Relaxed structures: AuScCl4

In AuScCl4, every Sc atom was replaced by Ga, Lu, Tl or Bi. Each began in the structure of AuScCl4, and the atoms and the lattice relaxed within its symmetry.

AuScCl4 (C2/m), unstable to distortion according to a learned potential, relaxed in PBE+D3(BJ) (VASP):
{"group": "C2/m", "cell": {"a": 11.712, "b": 3.726, "c": 7.19, "beta": 94.24}, "sites": [["Au", "2d", 0, 0.5, 0.5], ["Cl", "4i", 0.1013, 0, 0.3188], ["Cl", "4i", 0.1298, 0.5, 0.9115], ["Sc", "2a", 0, 0, 0]]}

AuBiCl4 (C2/m), unstable to distortion according to a learned potential, relaxed in optB88-vdW (CP2K):
{"group": "C2/m", "cell": {"a": 11.742, "b": 4.073, "c": 7.296, "beta": 95.8}, "sites": [["Au", "2d", 0, 0.5, 0.5], ["Bi", "2a", 0, 0, 0], ["Cl", "4i", 0.1106, 0, 0.354], ["Cl", "4i", 0.1421, 0.5, 0.8964]]}

AuGaCl4 (C2/m), held on the lattice of AuScCl4, relaxed in PBE+D3(BJ) (VASP):
{"group": "C2/m", "cell": {"a": 11.713, "b": 3.726, "c": 7.189, "beta": 94.27}, "sites": [["Au", "2d", 0, 0.5, 0.5], ["Cl", "4i", 0.0945, 0, 0.3022], ["Cl", "4i", 0.1243, 0.5, 0.9125], ["Ga", "2a", 0, 0, 0]]}
